Crystal record: WMo2STeSe4 (Cm)

WMo2STeSe4 was built from WMo2SSe5 (Cm; itself made from MoSe2 by substitution) by replacing 20% of the Se by Te in an ordered pattern.

Structure relaxed by r2SCAN+rVV10 in the program VASP. Also run on that structure: the hybrid HSE06 (VASP). Relaxed separately: rev-vdW-DF2 (VASP).

Computing times, on virtual CPUs of a shared Intel Xeon server
Method | k-points | One run
r2SCAN+rVV10 (VASP) | 7×4×7 | 3.2 min on 8 CPUs
rev-vdW-DF2 (VASP) | 7×4×7 | 2.1 min on 8 CPUs
HSE06 (VASP) | 4×2×4 | 13 min on 12 CPUs
HSE12 (VASP) | 4×2×4 | 13 min on 12 CPUs
One run is the wall time to compute the 9-atom cell from scratch, at fixed geometry with those k-points, plus any analysis of its bands, orbitals and charges, which differs between methods.

Spin-orbit coupling is left out of the properties listed below, though the crystal holds Te and W. The formation energy's elemental references include the S8 molecule.

The crystal is monoclinic (Cm). Its primitive cell in JSON:
{"lattice_angstrom": [[0.0, 3.3251, 0.0], [-1.9768, 0.0, 6.6555], [8.6263, -1.6625, -0.0679]], "species": ["S", "Te", "Se", "Se", "Se", "Se", "Mo", "Mo", "W"], "fractional": [[0.7502, 0.7683, 0.5003], [0.144, 0.2777, 0.2879], [0.0832, 0.749, 0.1663], [0.8087, 0.2477, 0.6173], [0.4707, 0.2405, 0.9415], [0.4126, 0.7404, 0.8253], [0.8867, 0.991, 0.7735], [0.5531, 0.9932, 0.1062], [0.2245, 0.9953, 0.4491]]}

Band gap (eV): r2SCAN+rVV10 gives 0.96, HSE06 gives 1.36, rev-vdW-DF2 gives 0.80
Formation energy (eV/atom): r2SCAN+rVV10 gives −0.667, rev-vdW-DF2 gives −0.617
Volume per atom (Å³): r2SCAN+rVV10 gives 21.16, rev-vdW-DF2 gives 20.93
Harmonic-mean hole mass (m_e): r2SCAN+rVV10 gives 0.94

In r2SCAN+rVV10 the gap is indirect; the valence edge is mainly Mo d and W d.

Its r2SCAN+rVV10 energy of mixing from WMo2SSe5 and WMo2STe5 in the Cm structure is +8 meV/atom.